Relaxed structures: BaFeNiP2

In BaFeNiP2, every Ni atom was replaced by Mn, Pd or Pt. Each began in the structure of BaFeNiP2, and the atoms and the lattice relaxed within its symmetry.

BaFeNiP2 (F222), spin-polarized, relaxed in r2SCAN:
{"group": "F222", "cell": {"a": 5.489, "b": 5.491, "c": 12.363}, "sites": [["Ba", "4a", 0, 0, 0], ["Fe", "4c", 0.25, 0.25, 0.25], ["Ni", "4d", 0.25, 0.25, 0.75], ["P", "8g", 0, 0, 0.3422]]}

BaFePdP2 (F222), spin-polarized, relaxed in r2SCAN:
{"group": "F222", "cell": {"a": 5.739, "b": 5.745, "c": 12.292}, "sites": [["Ba", "4a", 0, 0, 0], ["Fe", "4c", 0.25, 0.25, 0.25], ["P", "8g", 0, 0, 0.3476], ["Pd", "4d", 0.25, 0.25, 0.75]]}

BaFePtP2 (F222), spin-polarized, relaxed in r2SCAN:
{"group": "F222", "cell": {"a": 5.733, "b": 5.74, "c": 12.288}, "sites": [["Ba", "4a", 0, 0, 0], ["Fe", "4c", 0.25, 0.25, 0.25], ["P", "8g", 0, 0, 0.3475], ["Pt", "4d", 0.25, 0.25, 0.75]]}

BaFePdP2 (F222), held on the lattice of BaFeNiP2, relaxed in PBEsol:
{"group": "F222", "cell": {"a": 5.334, "b": 5.336, "c": 12.287}, "sites": [["Ba", "4a", 0, 0, 0], ["Fe", "4d", 0.25, 0.25, 0.75], ["P", "8g", 0, 0, 0.3543], ["Pd", "4c", 0.25, 0.25, 0.25]]}

BaFePdP2 (F222), held on the lattice of BaFeNiP2, relaxed in r2SCAN:
{"group": "F222", "cell": {"a": 5.489, "b": 5.491, "c": 12.363}, "sites": [["Ba", "4a", 0, 0, 0], ["Fe", "4c", 0.25, 0.25, 0.25], ["P", "8g", 0, 0, 0.3505], ["Pd", "4d", 0.25, 0.25, 0.75]]}
